Relaxed structures: Ga2Ge2Te7

In Ga2Ge2Te7, every Ga atom was replaced by Al, Ti or La. Each began in the structure of Ga2Ge2Te7, and the atoms and the lattice relaxed within its symmetry.

Ga2Ge2Te7 (C2/m), unstable to distortion according to a learned potential, relaxed in PBEsol (VASP):
{"group": "C2/m", "cell": {"a": 8.013, "b": 14.014, "c": 7.156, "beta": 98.45}, "sites": [["Ga", "4g", 0, 0.3724, 0], ["Ge", "4i", 0.2055, 0.5, 0.6727], ["Te", "2c", 0, 0, 0.5], ["Te", "4i", 0.1509, 0.5, 0.267], ["Te", "8j", 0.241, 0.3208, 0.8227]]}

Al2Ge2Te7 (C2/m), held on the lattice of Ga2Ge2Te7, relaxed in PBEsol (VASP):
{"group": "C2/m", "cell": {"a": 7.971, "b": 14.079, "c": 7.159, "beta": 98.7}, "sites": [["Al", "4g", 0, 0.3687, 0], ["Ge", "4i", 0.2091, 0.5, 0.6742], ["Te", "2c", 0, 0, 0.5], ["Te", "4i", 0.1482, 0.5, 0.2585], ["Te", "8j", 0.244, 0.3205, 0.8208]]}
